Relaxed structures: GaAl4N5

Films of GaAl4N5 with (100) faces were cut to different thicknesses. Each has the bulk's composition, and bare surfaces. Indices refer to the conventional cell of the ordered crystal (I-4). On the cubic axes of the simpler crystal in which Al and Ga aren't told apart, (100) is of the type {310}. The in-plane lattice was held at the bulk's, and all atoms relaxed.

GaAl4N5 (I-4), relaxed in HSE06:
{"group": "I-4", "cell": {"a": 6.942, "c": 4.392}, "sites": [["Al", "8g", 0.0995, 0.3012, 0.5], ["Ga", "2a", 0, 0, 0], ["N", "2d", 0, 0.5, 0.75], ["N", "8g", 0.103, 0.7954, 0.2572]]}

The (100) surface of GaAl4N5 (I-4), 3.5 Å film, relaxed in HSE06:
10
Lattice="6.9422 0 0 0 4.392 0 0 0 15.8459" pbc="T T F"
N 2.507 1.121 6.739
Al 1.046 2.189 7.027
N 5.204 2.993 7.285
Al 5.23 0.287 7.658
N 0 0.968 7.923
Ga 3.471 2.321 7.923
Al 1.712 0.287 8.188
N 1.739 2.993 8.561
Al 5.896 2.189 8.819
N 4.435 1.121 9.107

The (100) surface of GaAl4N5 (I-4), 3.5 Å film, relaxed in PBEsol:
10
Lattice="6.958 0 0 0 4.402 0 0 0 15.8459" pbc="T T F"
N 2.527 1.117 6.745
Al 1.042 2.2 7.015
N 5.219 2.989 7.265
Al 5.226 0.298 7.621
N 0 0.96 7.923
Ga 3.479 2.34 7.923
Al 1.732 0.298 8.225
N 1.739 2.989 8.581
Al 5.916 2.2 8.83
N 4.431 1.117 9.1

The (100) surface of GaAl4N5 (I-4), 3.5 Å film, relaxed in r2SCAN:
10
Lattice="6.9482 0 0 0 4.3958 0 0 0 15.8459" pbc="T T F"
N 2.513 1.117 6.742
Al 1.048 2.195 7.02
N 5.204 2.994 7.282
Al 5.237 0.288 7.651
N 0 0.972 7.923
Ga 3.474 2.323 7.923
Al 1.712 0.288 8.195
N 1.745 2.994 8.564
Al 5.9 2.195 8.826
N 4.435 1.117 9.104

The (100) surface of GaAl4N5 (I-4), 7.0 Å film, relaxed in HSE06:
20
Lattice="6.9422 0 0 0 4.392 0 0 0 19.3249" pbc="T T F"
N 1.788 1.688 6.404
Al 6.779 2.086 6.829
N 5.236 3.059 7.156
Al 1.476 0.199 7.393
Ga 3.485 2.23 7.598
N 6.934 0.91 8.205
N 2.063 3.317 8.564
Al 5.539 4.199 8.648
N 4.131 0.986 9.144
Al 0.699 2.186 9.409
Al 2.773 4.382 9.916
N 6.282 3.182 10.181
Al 4.875 2.003 10.677
N 1.408 1.121 10.761
N 3.48 3.106 11.12
Ga 6.928 0.034 11.727
Al 1.995 2.395 11.932
N 5.177 0.863 12.169
Al 3.634 4.282 12.496
N 1.683 3.884 12.921

The (100) surface of GaAl4N5 (I-4), 7.0 Å film, relaxed in PBEsol:
20
Lattice="6.958 0 0 0 4.402 0 0 0 19.3249" pbc="T T F"
N 1.813 1.701 6.404
Al 6.801 2.109 6.825
N 5.238 3.069 7.152
Al 1.485 0.187 7.374
Ga 3.493 2.227 7.597
N 6.949 0.908 8.196
N 2.074 3.317 8.564
Al 5.546 4.208 8.645
N 4.141 0.991 9.146
Al 0.705 2.192 9.403
Al 2.774 4.393 9.922
N 6.296 3.192 10.179
Al 4.891 2.007 10.679
N 1.405 1.116 10.761
N 3.488 3.109 11.129
Ga 6.944 0.026 11.728
Al 1.994 2.388 11.951
N 5.199 0.868 12.173
Al 3.636 4.31 12.5
N 1.666 3.902 12.92

The (100) surface of GaAl4N5 (I-4), 7.0 Å film, relaxed in r2SCAN:
20
Lattice="6.9482 0 0 0 4.3958 0 0 0 19.3249" pbc="T T F"
N 1.803 1.685 6.401
Al 6.784 2.092 6.82
N 5.238 3.064 7.157
Al 1.476 0.191 7.382
Ga 3.486 2.228 7.594
N 6.942 0.915 8.199
N 2.064 3.319 8.565
Al 5.544 4.21 8.644
N 4.138 0.988 9.151
Al 0.699 2.188 9.408
Al 2.775 4.386 9.917
N 6.284 3.186 10.174
Al 4.878 2.012 10.681
N 1.41 1.121 10.76
N 3.481 3.113 11.126
Ga 6.936 0.03 11.731
Al 1.998 2.389 11.943
N 5.185 0.866 12.168
Al 3.638 4.289 12.505
N 1.672 3.883 12.924

The (100) surface of GaAl4N5 (I-4), 10.4 Å film, relaxed in HSE06:
30
Lattice="6.9422 0 0 0 4.392 0 0 0 22.8039" pbc="T T F"
N 1.836 1.699 6.461
Al 6.804 2.122 6.844
N 5.227 3.076 7.104
Al 1.523 0.23 7.49
Ga 3.478 2.26 7.582
N 0.001 0.942 8.21
Al 5.517 4.249 8.561
N 2.11 3.328 8.652
N 4.115 1.011 9.173
Al 0.737 2.181 9.458
N 6.218 3.21 10.009
Al 2.811 4.37 10.047
Al 4.808 2.128 10.594
N 1.477 1.087 10.783
N 3.471 3.232 11.402
Ga 0 4.355 11.402
N 5.465 1.087 12.021
Al 2.134 2.128 12.21
N 0.724 3.21 12.795
Al 4.131 4.37 12.756
Al 6.205 2.181 13.346
N 2.828 1.011 13.631
N 4.832 3.328 14.151
Al 1.426 4.249 14.243
N 6.941 0.942 14.594
Ga 3.464 2.26 15.222
Al 5.419 0.23 15.314
N 1.715 3.076 15.699
Al 0.138 2.122 15.96
N 5.106 1.699 16.343

The (100) surface of GaAl4N5 (I-4), 10.4 Å film, relaxed in PBEsol:
30
Lattice="6.958 0 0 0 4.402 0 0 0 22.8039" pbc="T T F"
N 1.854 1.712 6.455
Al 6.824 2.145 6.835
N 5.229 3.085 7.096
Al 1.528 0.216 7.465
Ga 3.487 2.259 7.579
N 0.001 0.942 8.198
N 2.12 3.329 8.649
Al 5.524 4.259 8.552
N 4.124 1.015 9.169
Al 0.742 2.183 9.449
N 6.234 3.219 10.004
Al 2.817 4.381 10.046
Al 4.821 2.134 10.59
N 1.478 1.086 10.784
N 3.479 3.236 11.402
Ga 0 4.363 11.402
N 5.48 1.086 12.02
Al 2.137 2.134 12.214
N 0.724 3.219 12.8
Al 4.141 4.381 12.758
Al 6.216 2.183 13.354
N 2.834 1.015 13.635
N 4.838 3.329 14.155
Al 1.434 4.259 14.251
N -0.001 0.942 14.606
Ga 3.471 2.259 15.225
Al 5.43 0.216 15.339
N 1.729 3.085 15.708
Al 0.134 2.145 15.969
N 5.105 1.712 16.349

The (100) surface of GaAl4N5 (I-4), 10.4 Å film, relaxed in r2SCAN:
30
Lattice="6.9482 0 0 0 4.3958 0 0 0 22.8039" pbc="T T F"
N 1.846 1.697 6.453
Al 6.806 2.125 6.83
N 5.228 3.08 7.105
Al 1.519 0.219 7.471
Ga 3.479 2.258 7.579
N 0.002 0.946 8.2
N 2.11 3.331 8.65
Al 5.522 4.258 8.558
N 4.123 1.012 9.179
Al 0.736 2.182 9.451
N 6.224 3.214 10.006
Al 2.813 4.374 10.044
Al 4.814 2.133 10.597
N 1.477 1.089 10.779
N 3.474 3.237 11.402
Ga 0 4.359 11.402
N 5.471 1.089 12.025
Al 2.134 2.133 12.207
N 0.724 3.214 12.798
Al 4.135 4.374 12.76
Al 6.212 2.182 13.353
N 2.825 1.012 13.625
N 4.838 3.331 14.154
Al 1.426 4.258 14.246
N 6.946 0.946 14.604
Ga 3.469 2.258 15.225
Al 5.429 0.219 15.333
N 1.72 3.08 15.699
Al 0.142 2.125 15.974
N 5.103 1.697 16.351

The (100) surface of GaAl4N5 (I-4), 13.9 Å film, relaxed in HSE06:
40
Lattice="6.9422 0 0 0 4.392 0 0 0 26.2829" pbc="T T F"
N 1.834 1.716 6.465
Al 6.787 2.129 6.83
N 5.216 3.087 7.106
Al 1.515 0.236 7.48
Ga 3.476 2.272 7.598
N 6.928 0.944 8.188
Al 5.507 4.256 8.567
N 2.111 3.346 8.654
N 4.126 1.028 9.199
Al 0.722 2.192 9.428
N 6.214 3.215 10.011
Al 2.815 4.39 10.051
Al 4.825 2.13 10.641
N 1.451 1.1 10.746
N 3.486 3.256 11.406
Ga 6.925 4.362 11.4
N 5.499 1.095 12.092
Al 2.108 2.176 12.127
N 0.704 3.229 12.817
Al 4.175 4.351 12.802
N 2.767 1.033 13.466
Al 6.239 2.155 13.481
N 4.914 3.291 14.191
Al 1.363 4.372 14.156
N 6.927 1.06 14.877
Ga 3.488 2.166 14.883
N 2.02 3.296 15.537
Al 5.588 4.326 15.642
Al 0.656 2.194 16.232
N 4.199 1.019 16.271
Al 2.749 4.388 16.855
N 6.287 3.224 17.084
N 1.36 1.15 17.629
Al 4.907 2.06 17.716
N 3.485 3.14 18.095
Ga 6.938 0.076 18.685
Al 1.956 2.432 18.803
N 5.197 0.891 19.177
Al 3.627 4.325 19.453
N 1.638 3.912 19.818

The (100) surface of GaAl4N5 (I-4), 13.9 Å film, relaxed in PBEsol:
40
Lattice="6.958 0 0 0 4.402 0 0 0 26.2829" pbc="T T F"
N 1.852 1.729 6.456
Al 6.806 2.152 6.817
N 5.218 3.097 7.093
Al 1.52 0.221 7.451
Ga 3.485 2.27 7.592
N 6.943 0.944 8.171
N 2.121 3.347 8.648
Al 5.514 4.266 8.554
N 4.136 1.033 9.192
Al 0.727 2.194 9.414
N 6.23 3.225 10.003
Al 2.821 4.401 10.046
Al 4.838 2.135 10.635
N 1.451 1.1 10.743
N 3.496 3.263 11.402
Ga 6.941 4.371 11.395
N 5.513 1.096 12.088
Al 2.113 2.182 12.125
N 0.705 3.238 12.816
Al 4.185 4.359 12.802
N 2.774 1.037 13.467
Al 6.252 2.158 13.481
N 4.924 3.297 14.195
Al 1.366 4.383 14.158
N 6.941 1.062 14.88
Ga 3.496 2.17 14.888
N 2.028 3.301 15.54
Al 5.599 4.336 15.648
Al 0.658 2.2 16.237
N 4.207 1.024 16.28
Al 2.752 4.395 16.869
N 6.301 3.234 17.091
N 1.358 1.146 17.635
Al 4.923 2.065 17.729
N 3.494 3.145 18.112
Ga 6.952 0.069 18.691
Al 1.959 2.422 18.832
N 5.219 0.896 19.19
Al 3.631 4.353 19.466
N 1.627 3.93 19.827

The (100) surface of GaAl4N5 (I-4), 13.9 Å film, relaxed in r2SCAN:
40
Lattice="6.9482 0 0 0 4.3958 0 0 0 26.2829" pbc="T T F"
N 1.845 1.712 6.455
Al 6.789 2.133 6.816
N 5.217 3.091 7.105
Al 1.512 0.225 7.46
Ga 3.477 2.27 7.593
N 6.936 0.948 8.178
N 2.11 3.348 8.65
Al 5.512 4.265 8.563
N 4.134 1.029 9.204
Al 0.722 2.192 9.422
N 6.22 3.219 10.007
Al 2.816 4.394 10.045
Al 4.831 2.135 10.641
N 1.452 1.102 10.743
N 3.488 3.26 11.403
Ga 6.932 4.366 11.399
N 5.504 1.097 12.092
Al 2.109 2.179 12.125
N 0.706 3.233 12.818
Al 4.178 4.355 12.801
N 2.768 1.035 13.464
Al 6.245 2.157 13.482
N 4.918 3.295 14.19
Al 1.365 4.377 14.158
N 6.934 1.062 14.879
Ga 3.49 2.168 14.884
N 2.022 3.3 15.54
Al 5.591 4.333 15.642
Al 0.658 2.196 16.238
N 4.202 1.021 16.276
Al 2.752 4.39 16.861
N 6.288 3.227 17.079
N 1.364 1.15 17.633
Al 4.91 2.067 17.72
N 3.486 3.146 18.105
Ga 6.946 0.072 18.69
Al 1.962 2.423 18.823
N 5.205 0.893 19.178
Al 3.633 4.331 19.467
N 1.629 3.91 19.828
